Relaxed structures: IrRhPt6

Biaxial strain was applied to IrRhPt6 in the (0001) plane. Positive strain is tensile. The atoms and the rest of the lattice relaxed, so that the only stress is the imposed one.

IrRhPt6 (P-6m2), -1.2% biaxial strain in the (0001) plane, relaxed in r2SCAN:
{"group": "P-6m2", "cell": {"a": 5.398, "c": 4.714}, "sites": [["Ir", "1c", "1/3", "2/3", 0], ["Pt", "3j", 0.3321, 0.1661, 0], ["Pt", "3k", 0.0032, 0.5016, 0.5], ["Rh", "1b", 0, 0, 0.5]]}

IrRhPt6 (P-6m2), -1.2% biaxial strain in the (0001) plane, relaxed in PBEsol:
{"group": "P-6m2", "cell": {"a": 5.385, "c": 4.658}, "sites": [["Ir", "1c", "1/3", "2/3", 0], ["Pt", "3j", 0.332, 0.166, 0], ["Pt", "3k", 0.0029, 0.5015, 0.5], ["Rh", "1b", 0, 0, 0.5]]}

IrRhPt6 (P-6m2), -2.4% biaxial strain in the (0001) plane, relaxed in r2SCAN:
{"group": "P-6m2", "cell": {"a": 5.333, "c": 4.767}, "sites": [["Ir", "1c", "1/3", "2/3", 0], ["Pt", "3j", 0.3324, 0.1662, 0], ["Pt", "3k", 0.0026, 0.5013, 0.5], ["Rh", "1b", 0, 0, 0.5]]}

IrRhPt6 (P-6m2), -2.4% biaxial strain in the (0001) plane, relaxed in PBEsol:
{"group": "P-6m2", "cell": {"a": 5.32, "c": 4.71}, "sites": [["Ir", "1c", "1/3", "2/3", 0], ["Pt", "3j", 0.3323, 0.1662, 0], ["Pt", "3k", 0.0024, 0.5012, 0.5], ["Rh", "1b", 0, 0, 0.5]]}

IrRhPt6 (P-6m2), -3.6% biaxial strain in the (0001) plane, relaxed in r2SCAN:
{"group": "P-6m2", "cell": {"a": 5.267, "c": 4.82}, "sites": [["Ir", "1c", "1/3", "2/3", 0], ["Pt", "3j", 0.3327, 0.1664, 0], ["Pt", "3k", 0.002, 0.501, 0.5], ["Rh", "1b", 0, 0, 0.5]]}

IrRhPt6 (P-6m2), -3.6% biaxial strain in the (0001) plane, relaxed in PBEsol:
{"group": "P-6m2", "cell": {"a": 5.254, "c": 4.762}, "sites": [["Ir", "1c", "1/3", "2/3", 0], ["Pt", "3j", 0.3326, 0.1663, 0], ["Pt", "3k", 0.0018, 0.5009, 0.5], ["Rh", "1b", 0, 0, 0.5]]}

IrRhPt6 (P-6m2), -3.6% biaxial strain in the (0001) plane, other dimensions held, relaxed in r2SCAN:
{"group": "P-6m2", "cell": {"a": 5.267, "c": 4.658}, "sites": [["Ir", "1c", "1/3", "2/3", 0], ["Pt", "3j", 0.3323, 0.1662, 0], ["Pt", "3k", 0.0024, 0.5012, 0.5], ["Rh", "1b", 0, 0, 0.5]]}

IrRhPt6 (P-6m2), -3.6% biaxial strain in the (0001) plane, other dimensions held, relaxed in PBEsol:
{"group": "P-6m2", "cell": {"a": 5.254, "c": 4.603}, "sites": [["Ir", "1c", "1/3", "2/3", 0], ["Pt", "3j", 0.3322, 0.1661, 0], ["Pt", "3k", 0.0022, 0.5011, 0.5], ["Rh", "1b", 0, 0, 0.5]]}
